Relaxed structures: Gd3InO6

In Gd3InO6, one In atom in 4 (site 2 of 2) was replaced by Zn or Pb. All runs used one cell of 40 atoms, in which the atoms and the lattice relaxed.

Zn substituting for In (site 2 of 2) in Gd3InO6 (R-3), 1 in 4, spin-polarized, relaxed in PBEsol:
{"group": "R-3", "cell": {"a": 9.558, "c": 22.264}, "sites": [["Gd", "18f", 0.0401, 0.2654, 0.1455], ["Gd", "18f", 0.0436, 0.271, 0.647], ["In", "3b", 0, 0, 0.5], ["In", "6c", 0, 0, 0.2503], ["O", "18f", 0.0269, 0.2139, 0.5482], ["O", "18f", 0.027, 0.2125, 0.048], ["O", "18f", 0.0282, 0.1866, 0.8119], ["O", "18f", 0.0283, 0.1864, 0.3123], ["Zn", "3a", 0, 0, 0]]}

Zn substituting for In (site 2 of 2) in Gd3InO6 (R-3), 1 in 4, spin-polarized, relaxed in r2SCAN:
{"group": "R-3", "cell": {"a": 9.617, "c": 22.367}, "sites": [["Gd", "18f", 0.0401, 0.2652, 0.1458], ["Gd", "18f", 0.0433, 0.2708, 0.647], ["In", "3b", 0, 0, 0.5], ["In", "6c", 0, 0, 0.2504], ["O", "18f", 0.0265, 0.2101, 0.048], ["O", "18f", 0.0272, 0.2126, 0.5482], ["O", "18f", 0.0281, 0.1861, 0.3118], ["O", "18f", 0.0282, 0.1863, 0.8111], ["Zn", "3a", 0, 0, 0]]}

Pb substituting for In (site 2 of 2) in Gd3InO6 (R-3), 1 in 4, spin-polarized, relaxed in PBEsol:
{"group": "R-3", "cell": {"a": 9.684, "c": 22.222}, "sites": [["Gd", "18f", 0.038, 0.2608, 0.6473], ["Gd", "18f", 0.0407, 0.2697, 0.1477], ["In", "3b", 0, 0, 0.5], ["In", "6c", 0, 0, 0.2478], ["O", "18f", 0.0272, 0.2113, 0.5482], ["O", "18f", 0.0277, 0.1857, 0.8144], ["O", "18f", 0.0293, 0.187, 0.3096], ["O", "18f", 0.0304, 0.2299, 0.0485], ["Pb", "3a", 0, 0, 0]]}

Pb substituting for In (site 2 of 2) in Gd3InO6 (R-3), 1 in 4, spin-polarized, relaxed in r2SCAN:
{"group": "R-3", "cell": {"a": 9.735, "c": 22.356}, "sites": [["Gd", "18f", 0.038, 0.2609, 0.6473], ["Gd", "18f", 0.0407, 0.2698, 0.1479], ["In", "3b", 0, 0, 0.5], ["In", "6c", 0, 0, 0.2479], ["O", "18f", 0.0266, 0.2097, 0.5483], ["O", "18f", 0.0276, 0.1853, 0.8137], ["O", "18f", 0.0291, 0.1865, 0.3093], ["O", "18f", 0.0296, 0.2278, 0.0488], ["Pb", "3a", 0, 0, 0]]}
